Relaxed structures: InGaSSe

Films of InGaSSe were cut with (100) or (110) faces. Each has the bulk's composition, and bare surfaces. Indices refer to the conventional cell of the ordered crystal (Pmn21). The in-plane lattice was held at the bulk's, and all atoms relaxed.

The (100) surface of InGaSSe (Pmn21), 11.7 Å film, relaxed in PBEsol:
24
Lattice="4.5247 0 0 0 10.3348 0 0 0 22.7106" pbc="T T F"
Se 3.023 3.652 6.231
S 3.592 6.987 6.281
In 3.387 1.269 6.958
Ga 3.24 8.985 7.101
Ga 1.684 3.885 8.216
In 0.455 6.214 8.203
S 0.982 1.65 8.437
Se 1.245 8.775 8.571
Se 3.23 3.653 10.235
S 3.443 6.807 10.328
In 3.951 1.103 10.545
Ga 2.802 9.028 10.562
Ga 1.723 3.861 12.149
In 0.574 6.271 12.166
S 1.082 1.64 12.382
Se 1.295 8.821 12.476
Se 3.28 3.608 14.14
S 3.543 6.818 14.274
In 4.07 1.046 14.507
Ga 2.841 9.052 14.495
Ga 1.284 3.818 15.61
In 1.137 6.436 15.753
S 0.933 1.82 16.429
Se 1.501 8.819 16.48

The (100) surface of InGaSSe (Pmn21), 11.7 Å film, relaxed in r2SCAN:
24
Lattice="4.9954 0 0 0 10.2616 0 0 0 22.7106" pbc="T T F"
Se 2.971 3.619 6.197
S 4.279 7.135 6.268
In 3.628 1.292 6.863
Ga 3.367 8.927 7.066
Ga 1.656 3.814 8.205
S 0.743 1.663 8.314
In 0.431 6.177 8.287
Se 1.615 8.615 8.676
Se 3.221 3.529 10.174
In 4.323 1.086 10.429
S 4.071 6.79 10.418
Ga 3.192 8.924 10.572
Ga 1.803 3.793 12.139
S 0.925 1.659 12.293
In 0.672 6.217 12.281
Se 1.774 8.66 12.537
Se 3.381 3.484 14.035
In 4.564 1.046 14.424
S 4.252 6.794 14.397
Ga 3.339 8.945 14.506
Ga 1.629 3.796 15.645
In 1.367 6.422 15.848
S 0.716 2.004 16.443
Se 2.024 8.749 16.514

The (110) surface of InGaSSe (Pmn21), 11.8 Å film, relaxed in PBEsol (doubtful: the cells may differ in a second way, such as a distortion that only some of them made, so their differences needn't come from the stated change):
32
Lattice="10.3348 0 0 0 5.963 0 0 0 22.5488" pbc="T T F"
Se 8.85 1.846 6.948
S 1.632 2.035 6.992
S 6.799 4.907 6.995
Se 3.682 5.095 6.951
In 6.304 2.421 7.271
In 1.136 4.523 7.27
Ga 3.817 1.561 7.426
Ga 8.983 5.38 7.428
Ga 9.023 2.384 9.424
Ga 3.857 4.56 9.426
In 1.17 1.597 9.74
In 6.338 5.349 9.748
S 6.803 1.941 9.896
Se 3.74 2.107 9.888
Se 8.908 4.837 9.889
S 1.636 5.006 9.897
Se 8.907 1.869 12.66
S 1.636 2.036 12.652
S 6.803 4.933 12.652
Se 3.74 5.102 12.659
In 6.338 2.379 12.809
In 1.17 4.59 12.801
Ga 3.856 1.592 13.124
Ga 9.024 5.379 13.122
Ga 8.985 2.415 15.123
Ga 3.816 4.559 15.121
In 1.136 1.555 15.278
In 6.303 5.416 15.278
S 6.799 1.941 15.556
Se 3.682 2.13 15.601
Se 8.85 4.844 15.598
S 1.632 5.032 15.554
